Orthorhombic Hf5Zr5Pt6 from first principles

The starting structure is that of Zr5Pt3 (Cmcm), with half of the Zr replaced by Hf in one ordered arrangement.

How was it computed?
VASP relaxed the cell in r2SCAN, with PBE PAW potentials (Zr_sv, Hf_pv, Pt), a 450 eV cutoff, Gaussian smearing of 0.1 eV. A copy was also relaxed with PBEsol (VASP) and the machine-learned potential PET-MAD-S 1.6.

Computing times, on virtual CPUs of a shared Intel Xeon server
Method | k-points | One run
r2SCAN (VASP) | 4×6×4 | 3.6 min on 6 CPUs
PBEsol (VASP) | 4×6×4 | 2.4 min on 4 CPUs
PET-MAD-S 1.6 | n/a | under 1 s on 1 CPU
One run is the wall time to compute the 16-atom cell from scratch, at fixed geometry with those k-points, plus any analysis of its bands, orbitals and charges, which differs between methods.

The density of states is a broadened average over interpolated bands, and can be 20% or more from the value at the Fermi level itself. The k-mesh alone can make changes of about 3% in the density of states, so its trend here is hardly resolved.

Where are the atoms?
data_Hf5Zr5Pt6
_symmetry_space_group_name_H-M 'Amm2'
_symmetry_Int_Tables_number 38
_cell_length_a 5.334
_cell_length_b 14.247
_cell_length_c 8.2
_cell_angle_alpha 90
_cell_angle_beta 90
_cell_angle_gamma 90
loop_
_atom_site_label
_atom_site_fract_x
_atom_site_fract_y
_atom_site_fract_z
Zr1 0.2502 0.1665 0.4998
Zr2 0 0 0.2414
Hf1 0.5 0.1226 0.1215
Hf2 0.5 0 0.7579
Hf3 0 0.3781 0.3771
Pt1 0.5 0.3045 0.305
Pt2 0.5 0 0.3928
Pt3 0 0.197 0.1956
Pt4 0 0 0.6105

What does the calculation predict?
Property | r2SCAN | PBEsol | PET-MAD-S 1.6
Formation energy (eV/atom) | −0.933 | −0.852 | −0.905
Volume per atom (Å³) | 19.47 | 19.03 | 19.56
Density of states within 0.4 eV of E_F (states/eV per atom) | 0.81 | 0.95 | n/a

It has no band gap in r2SCAN.

What is known of its stability?
At 0 K, PET-MAD-S 1.6 finds it unstable, with imaginary vibration at the zone centre (down to 32i cm⁻¹).